Relaxed structures: GeSi2N4

A uniaxial stress strained GeSi2N4 along [100]. Positive strain is tensile. The atoms and the rest of the lattice relaxed, so that the only stress is the imposed one.

GeSi2N4 (Cc), -0.8% uniaxial strain along [100], relaxed in PBE (VASP):
{"group": "Cc", "cell": {"a": 6.525, "b": 9.419, "c": 5.716, "beta": 124.67}, "sites": [["Ge", "4a", 0.1865, 0.0667, 0.8724], ["N", "4a", 0.0109, 0.4974, 0.0698], ["N", "4a", 0.0197, 0.0342, 0.489], ["N", "4a", 0.1868, 0.2599, 0.9396], ["N", "4a", 0.2824, 0.2801, 0.502], ["Si", "4a", 0.0652, 0.314, 0.1309], ["Si", "4a", 0.2484, 0.3759, 0.7464]]}

GeSi2N4 (Cc), +0.8% uniaxial strain along [100], relaxed in PBE (VASP):
{"group": "Cc", "cell": {"a": 6.63, "b": 9.367, "c": 5.727, "beta": 125.28}, "sites": [["Ge", "4a", 0.1871, 0.0658, 0.8742], ["N", "4a", 0.01, 0.4979, 0.0689], ["N", "4a", 0.0198, 0.0342, 0.4883], ["N", "4a", 0.1859, 0.2603, 0.9396], ["N", "4a", 0.2838, 0.2797, 0.5028], ["Si", "4a", 0.065, 0.3135, 0.1299], ["Si", "4a", 0.2483, 0.3757, 0.7463]]}

GeSi2N4 (Cc), +1.6% uniaxial strain along [100], relaxed in PBE (VASP):
{"group": "Cc", "cell": {"a": 6.683, "b": 9.341, "c": 5.732, "beta": 125.58}, "sites": [["Ge", "4a", 0.1874, 0.0653, 0.8752], ["N", "4a", 0.0096, 0.4981, 0.0683], ["N", "4a", 0.0198, 0.0342, 0.4879], ["N", "4a", 0.1855, 0.2604, 0.9397], ["N", "4a", 0.2844, 0.2795, 0.5032], ["Si", "4a", 0.0649, 0.3132, 0.1294], ["Si", "4a", 0.2483, 0.3755, 0.7463]]}

GeSi2N4 (Cc), +1.6% uniaxial strain along [100], other dimensions held, relaxed in PBE (VASP):
{"group": "Cc", "cell": {"a": 6.683, "b": 9.393, "c": 5.752, "beta": 125.4}, "sites": [["Ge", "4a", 0.1872, 0.0655, 0.8746], ["N", "4a", 0.0099, 0.498, 0.0698], ["N", "4a", 0.0203, 0.0348, 0.488], ["N", "4a", 0.1847, 0.2603, 0.9386], ["N", "4a", 0.2846, 0.2801, 0.5029], ["Si", "4a", 0.0649, 0.3134, 0.1296], ["Si", "4a", 0.2484, 0.3756, 0.7464]]}
